Crystal record: BiAs7O12 (P1)

BiAs7O12 was modelled from Bi2O3 (P21/c) by replacing 87.5% of the Bi by Sb in an ordered pattern, then replacing Sb by As.

How was it computed?
Structure relaxed by rev-vdW-DF2 in the program VASP. Also run on that structure: the hybrid HSE06+D3(BJ) (VASP).

Computing times, on virtual CPUs of a shared Intel Xeon server
Method | k-points | One run
rev-vdW-DF2 (VASP) | 4×3×3 | 2.7 min on 4 CPUs
r2SCAN+D3(BJ) (VASP) | 4×3×3 | 5.7 min on 4 CPUs
DD-RSH-CAM (VASP) | 2×2×2 | 3.6 min on 16 CPUs
HSE06+D3(BJ) (VASP) | 2×2×2 | 3.1 min on 16 CPUs
One run is the wall time to compute the 20-atom cell from scratch, at fixed geometry with those k-points, plus any analysis of its bands, orbitals and charges, which differs between methods. One run of DD-RSH-CAM (VASP) leaves out the run for its permittivity.

An atom moved by 1.3 Å as the cell relaxed, so its bonds may not be those that it was built with. The cell's proportions changed by 44% as it relaxed. Spin-orbit coupling is left out of the properties listed below, though the crystal holds Bi.

Where are the atoms?
The crystal is triclinic (P1). Its primitive cell in extended XYZ format, in Å:
20
Lattice="5.3675 0.0146 -1.0452 0.0235 8.0636 -0.0467 -3.9506 -0.0334 7.7648" pbc="T T T"
O 1.608 4.115 -0.212
O 4.273 3.905 -0.787
O 1.908 0.003 3.13
O -0.78 0.004 3.589
O 0.549 5.356 1.968
O 0.979 3.503 4.367
O 2.867 1.202 0.813
O -1.688 7.473 6.056
O 0.19 0.732 1.135
O 0.965 6.768 5.271
O 3.336 4.803 1.721
O -1.424 2.624 5.149
As -0.823 1.504 2.527
As 2.328 6.562 4.084
As 4.23 5.453 0.218
As -0.44 4.16 5.242
As 1.717 3.933 1.578
As -0.232 0.168 5.334
As 1.772 7.835 1.27
Bi -3.002 2.315 6.559

What does the calculation predict?
Property | rev-vdW-DF2 | HSE06+D3(BJ)
Band gap (eV) | 2.52 | 3.62
Formation energy (eV/atom) | −1.272 | n/a
Volume per atom (Å³) | 15.14 | n/a

In rev-vdW-DF2 the gap is nearly direct; the valence edge is mainly O p.

What is known of its stability?
At 0 K, the machine-learned potential SevenNet-l3i5+D3(BJ) finds no imaginary vibration in a supercell of 40 atoms.